Crystal record: SrGdMn2O5 (I4/mmm)

The starting structure is that of BaYMn2O5 (I4/mmm), with Y replaced by Gd, and Ba replaced by Sr.

VASP relaxed the atoms and the lattice in PBE+U, with PBE PAW potentials (O, Mn_pv, Sr_sv, Gd), a 520 eV cutoff, Gaussian smearing of 0.05 eV, U = 3.9 eV on Mn d, U = 6 eV on Gd f and 4×4×4 k-points along the computed cell's own vectors. The spins are collinear and spin–orbit coupling is left out, so no moment has an orbital part. An atom's moment is the part within a sphere round it, so the atoms' moments needn't add up to the cell's. In a test, such moments on V to Ni lay typically 0.2 to 0.4 μB from measured ordered moments. In a test, a search of spin orders like the one below ended with antiparallel spins for three in four known antiferromagnets, and with parallel ones for seven in eight ferromagnets.

Computing times, on virtual CPUs of a shared server
Method | k-points | Work | Runs | Total CPU time
PBE+U (VASP) | 4×4×4 | 1 cell of 18 atoms, relaxed | 13 | 9 h
A total includes any relaxation, mostly from another method's geometry, and further runs for band edges, spin states, other properties or references, whose cells and meshes can differ.

A machine-learned potential finds that the relaxed structure, once disturbed, distorts and gains about 6 meV per atom or more. The PBE+U formation energy is against the pure elements, each relaxed by the same method but with no U on Mn. It includes the fitted corrections of Wang et al. (2021) that the Materials Project uses: −0.687 eV for each O and −1.668 eV for each Mn. In a test on known compounds, such values lay typically 0.05 eV per atom from measured enthalpies, and over 0.18 in one case of ten. It doesn't show whether the crystal is stable against other compounds.

The crystal is tetragonal (I4/mmm). Its 18-atom cell in JSON:
{"lattice_angstrom": [[0.0, -5.5847, 0.0], [-5.5847, 0.0, 0.0], [2.7924, -2.7924, -7.814]], "species": ["O", "O", "O", "O", "O", "O", "O", "O", "O", "O", "Mn", "Mn", "Mn", "Mn", "Sr", "Sr", "Gd", "Gd"], "fractional": [[0.2472, 0.7528, 0.5056], [0.7528, 0.2472, 0.4944], [0.8484, 0.6625, 0.814], [0.3375, 0.1516, 0.814], [0.8484, 0.1516, 0.814], [0.3375, 0.6625, 0.814], [0.1516, 0.3375, 0.186], [0.6625, 0.8484, 0.186], [0.6625, 0.3375, 0.186], [0.1516, 0.8484, 0.186], [0.8851, 0.1149, 0.2299], [0.1149, 0.8851, 0.7701], [0.3775, 0.6225, 0.245], [0.6225, 0.3775, 0.755], [0.75, 0.75, 0.5], [0.25, 0.25, 0.5], [0.5, 0.0, 0.0], [0.0, 0.5, 0.0]]}

Spin moments in μB, in the same order of atoms:
PBE+U: 0.11 0.11 0.02 0.02 0.02 0.02 0.02 0.02 0.02 0.02 3.98 3.98 4.43 4.43 0.00 0.00 −6.82 −6.82

Net spin moment of the 18-atom cell: PBE+U gives 4.00 μB
Formation energy: PBE+U gives −2.758 eV/atom
Volume: PBE+U gives 13.54 Å³ per atom

In PBE+U the state given has antiparallel spins that don't cancel, and no gap or one of under 0.1 eV. Its spins started with sizes of 5 μB on Mn and 7 μB on Gd. The crystal was first relaxed from a start with parallel spins, and two other patterns of signs were then tried at that geometry. The lower lay 4 meV per atom of Gd or Mn below the first state, so it was relaxed in its turn and is the one given. The first had parallel spins, with a net moment of 32.00 μB for this cell. So small a difference leaves the true order open. The relaxation kept the symmetry of the atoms and their starting spins. Any distortions of under 0.02 Å were then averaged out.